Relaxed structures: WMoO6

Hydrostatic pressure was applied to WMoO6. The atoms and the lattice relaxed at each pressure.

WMoO6 (P4/mmm), at 2.5 GPa, relaxed in PBE (GPAW):
{"group": "P4/mmm", "cell": {"a": 3.807, "c": 7.613}, "sites": [["Mo", "1b", 0, 0, 0.5], ["O", "2e", 0, 0.5, 0.5], ["O", "2f", 0, 0.5, 0], ["O", "2g", 0, 0, 0.2505], ["W", "1a", 0, 0, 0]]}

WMoO6 (P4/mmm), at 5 GPa, relaxed in PBE (GPAW):
{"group": "P4/mmm", "cell": {"a": 3.793, "c": 7.586}, "sites": [["Mo", "1b", 0, 0, 0.5], ["O", "2e", 0, 0.5, 0.5], ["O", "2f", 0, 0.5, 0], ["O", "2g", 0, 0, 0.2505], ["W", "1a", 0, 0, 0]]}

WMoO6 (P4/mmm), at 7.5 GPa, relaxed in PBE (GPAW):
{"group": "P4/mmm", "cell": {"a": 3.78, "c": 7.56}, "sites": [["Mo", "1b", 0, 0, 0.5], ["O", "2e", 0, 0.5, 0.5], ["O", "2f", 0, 0.5, 0], ["O", "2g", 0, 0, 0.2506], ["W", "1a", 0, 0, 0]]}

WMoO6 (P4/mmm), at 10 GPa, relaxed in PBE (GPAW):
{"group": "P4/mmm", "cell": {"a": 3.768, "c": 7.535}, "sites": [["Mo", "1b", 0, 0, 0.5], ["O", "2e", 0, 0.5, 0.5], ["O", "2f", 0, 0.5, 0], ["O", "2g", 0, 0, 0.2507], ["W", "1a", 0, 0, 0]]}
